Relaxed structures: NaC

Biaxial strain was applied to NaC in the (001) plane. Positive strain is tensile. The atoms and the rest of the lattice relaxed, so that the only stress is the imposed one.

NaC (I41/acd), relaxed in PBE (VASP):
{"group": "I4_1/acd", "origin": 2, "cell": {"a": 6.781, "c": 12.629}, "sites": [["C", "16f", 0.0659, 0.1841, 0.625], ["Na", "16e", 0.1883, 0, 0.25]]}

NaC (I41/acd), +0.75% biaxial strain in the (001) plane, relaxed in PBE (VASP):
{"group": "I4_1/acd", "origin": 2, "cell": {"a": 6.832, "c": 12.575}, "sites": [["C", "16f", 0.0654, 0.1846, 0.625], ["Na", "16e", 0.1888, 0, 0.25]]}

NaC (I41/acd), +1.5% biaxial strain in the (001) plane, relaxed in PBE (VASP):
{"group": "I4_1/acd", "origin": 2, "cell": {"a": 6.883, "c": 12.523}, "sites": [["C", "16f", 0.0649, 0.1851, 0.625], ["Na", "16e", 0.1893, 0, 0.25]]}

NaC (I41/acd), +2.25% biaxial strain in the (001) plane, relaxed in PBE (VASP):
{"group": "I4_1/acd", "origin": 2, "cell": {"a": 6.934, "c": 12.474}, "sites": [["C", "16f", 0.0645, 0.1855, 0.625], ["Na", "16e", 0.1898, 0, 0.25]]}

NaC (I41/acd), +2.25% biaxial strain in the (001) plane, other dimensions held, relaxed in PBE (VASP):
{"group": "I4_1/acd", "origin": 2, "cell": {"a": 6.934, "c": 12.629}, "sites": [["C", "16f", 0.0645, 0.1855, 0.625], ["Na", "16e", 0.1902, 0, 0.25]]}
